Relaxed structures: FePd

Films of FePd with (11-20) faces were cut to different thicknesses. Each has the bulk's composition, and bare surfaces. Indices refer to the conventional cell of the ordered crystal (R-3m). On the cubic axes of the simpler crystal in which Fe and Pd aren't told apart, (11-20) is of the type {110}. The in-plane lattice was held at the bulk's, and all atoms relaxed.

FePd (R-3m), spin-polarized, relaxed in PBEsol (Quantum ESPRESSO):
{"group": "R-3m", "cell": {"a": 2.68, "c": 12.856}, "sites": [["Fe", "3b", 0, 0, 0.5], ["Pd", "3a", 0, 0, 0]]}

The (11-20) surface of FePd (R-3m), 4.0 Å film, spin-polarized, relaxed in PBEsol (Quantum ESPRESSO):
6
Lattice="4.5563 -0.0044 0 -1.5725 4.368 0 0 0 15.6724" pbc="T T F"
Pd -0.786 2.184 6.501
Fe 2.278 -0.002 6.689
Pd 0 0 7.836
Fe 1.492 2.182 7.836
Fe 2.278 -0.002 8.983
Pd -0.786 2.184 9.171

The (11-20) surface of FePd (R-3m), 5.3 Å film, spin-polarized, relaxed in PBEsol (Quantum ESPRESSO):
8
Lattice="4.5563 -0.0044 0 -1.5725 4.368 0 0 0 17.0086" pbc="T T F"
Pd -0.786 2.184 6.493
Fe 2.278 -0.002 6.783
Pd 0 0 7.796
Fe 1.492 2.182 7.817
Fe 2.278 -0.002 9.191
Pd -0.786 2.184 9.212
Fe 1.492 2.182 10.226
Pd 0 0 10.516

The (11-20) surface of FePd (R-3m), 6.7 Å film, spin-polarized, relaxed in PBEsol (Quantum ESPRESSO):
10
Lattice="4.5563 -0.0044 0 -1.5725 4.368 0 0 0 18.3449" pbc="T T F"
Pd -0.786 2.184 6.499
Fe 2.278 -0.002 6.732
Pd 0 0 7.787
Fe 1.492 2.182 7.851
Fe 2.278 -0.002 9.172
Pd -0.786 2.184 9.172
Fe 1.492 2.182 10.494
Pd 0 0 10.558
Fe 2.278 -0.002 11.612
Pd -0.786 2.184 11.846

The (11-20) surface of FePd (R-3m), 8.0 Å film, spin-polarized, relaxed in PBEsol (Quantum ESPRESSO):
12
Lattice="4.5563 -0.0044 0 -1.5725 4.368 0 0 0 19.6811" pbc="T T F"
Pd -0.786 2.184 6.485
Fe 2.278 -0.002 6.756
Pd 0 0 7.785
Fe 1.492 2.182 7.85
Fe 2.278 -0.002 9.175
Pd -0.786 2.184 9.169
Pd 0 0 10.512
Fe 1.492 2.182 10.506
Fe 2.278 -0.002 11.831
Pd -0.786 2.184 11.896
Fe 1.492 2.182 12.925
Pd 0 0 13.196
